Relaxed structures: MgWO4

Films of MgWO4 with (010) faces were cut to different thicknesses. Each has the bulk's composition, and bare surfaces. The in-plane lattice was held at the bulk's, and all atoms relaxed.

The (010) surface of MgWO4 (P2/c), 5.8 Å film, relaxed in PBE:
12
Lattice="4.9702 0 0 -0.0538 4.7366 0 0 0 17.3206" pbc="T T F"
O 0.32 1.245 6.456
O 2.111 3.492 6.456
Mg 3.728 0 7.07
W 1.216 2.368 7.52
O 2.691 1.309 8.078
O 4.711 3.427 8.078
O 0.206 1.309 9.243
O 2.226 3.427 9.243
W 3.701 2.368 9.801
Mg 1.243 0 10.251
O 2.805 1.245 10.864
O 4.596 3.492 10.864

The (010) surface of MgWO4 (P2/c), 11.5 Å film, relaxed in PBE:
24
Lattice="4.9702 0 0 -0.0538 4.7366 0 0 0 23.0776" pbc="T T F"
O 0.338 1.231 6.475
O 2.093 3.506 6.475
Mg 3.728 0 7.036
W 1.216 2.368 7.544
O 2.736 1.329 8.058
O 4.665 3.407 8.058
O 0.27 1.341 9.262
O 2.162 3.396 9.262
W 3.701 2.368 9.722
Mg 1.243 0 10.523
O 2.965 1.157 10.835
O 4.437 3.579 10.835
O 0.48 1.157 12.243
O 1.951 3.579 12.243
Mg 3.728 0 12.555
W 1.216 2.368 13.355
O 2.755 1.341 13.816
O 4.647 3.396 13.816
O 0.251 1.329 15.02
O 2.18 3.407 15.02
W 3.701 2.368 15.534
Mg 1.243 0 16.042
O 2.823 1.231 16.603
O 4.578 3.506 16.603

The (010) surface of MgWO4 (P2/c), 17.3 Å film, relaxed in PBE:
36
Lattice="4.9702 0 0 -0.0538 4.7366 0 0 0 28.8347" pbc="T T F"
O 0.339 1.231 6.475
O 2.093 3.506 6.475
Mg 3.728 0 7.035
W 1.216 2.368 7.544
O 2.737 1.33 8.057
O 4.665 3.407 8.057
O 0.271 1.341 9.263
O 2.161 3.396 9.263
W 3.701 2.368 9.72
Mg 1.243 0 10.529
O 2.966 1.157 10.833
O 4.436 3.58 10.833
O 0.486 1.153 12.254
O 1.945 3.584 12.254
Mg 3.728 0 12.54
W 1.216 2.368 13.371
O 2.78 1.351 13.799
O 4.621 3.386 13.799
O 0.295 1.351 15.035
O 2.136 3.386 15.035
W 3.701 2.368 15.464
Mg 1.243 0 16.295
O 2.971 1.153 16.58
O 4.43 3.584 16.58
O 0.481 1.157 18.002
O 1.951 3.58 18.002
Mg 3.728 0 18.306
W 1.216 2.368 19.115
O 2.756 1.341 19.572
O 4.646 3.396 19.572
O 0.252 1.33 20.778
O 2.179 3.407 20.778
W 3.701 2.368 21.29
Mg 1.243 0 21.8
O 2.824 1.231 22.36
O 4.578 3.506 22.36
